Tetragonal CdZnSn2Sb4 from first principles

The starting structure is that of ZnSnSb2 (I-42d), with half of the Zn replaced by Cd in one ordered arrangement.

VASP relaxed the cell in PBE, with PBE PAW potentials (Zn, Cd, Sn_d, Sb), a 450 eV cutoff, Gaussian smearing of 0.02 eV. A copy was also relaxed with the machine-learned potential MACE-MPA-0.

Computing times, on virtual CPUs of a shared server
Method | k-points | One run
PBE (VASP) | 6×6×6 | 5 min on 1 CPU
MACE-MPA-0 | n/a | under 1 s on 1 CPU
One run is the wall time to compute the 8-atom cell from scratch, at fixed geometry with those k-points, plus any analysis of its bands, orbitals and charges, which differs between methods.

The crystal is tetragonal (I-4). Its primitive cell in JSON:
{"lattice_angstrom": [[3.2519, 6.5066, 3.2519], [-3.2519, 6.5066, -3.2519], [-3.2519, -6.5066, 3.2519]], "species": ["Zn", "Cd", "Sn", "Sn", "Sb", "Sb", "Sb", "Sb"], "fractional": [[0.25, 0.75, 0.5], [0.0, 0.0, 0.0], [0.5, 0.5, 0.0], [0.75, 0.25, 0.5], [0.6101, 0.1064, 0.975], [0.8936, 0.8686, 0.5037], [0.3649, 0.3899, 0.4963], [0.1314, 0.6351, 0.025]]}

Zn has 4 Sb at 2.69 Å; Cd has 4 Sb at 2.84 Å; Sn has 4 Sb at 2.87 to 2.88 Å.

Method | Formation energy (eV/atom) | Volume per atom (Å³) | Bulk modulus (GPa) | Highest TO phonon at Γ (cm⁻¹)
PBE | −0.049 | 34.40 | n/a | 174
MACE-MPA-0 | −0.044 | 34.06 | 42 | 172

It has no band gap in PBE.

At 0 K, PBE finds no imaginary vibration at the zone centre.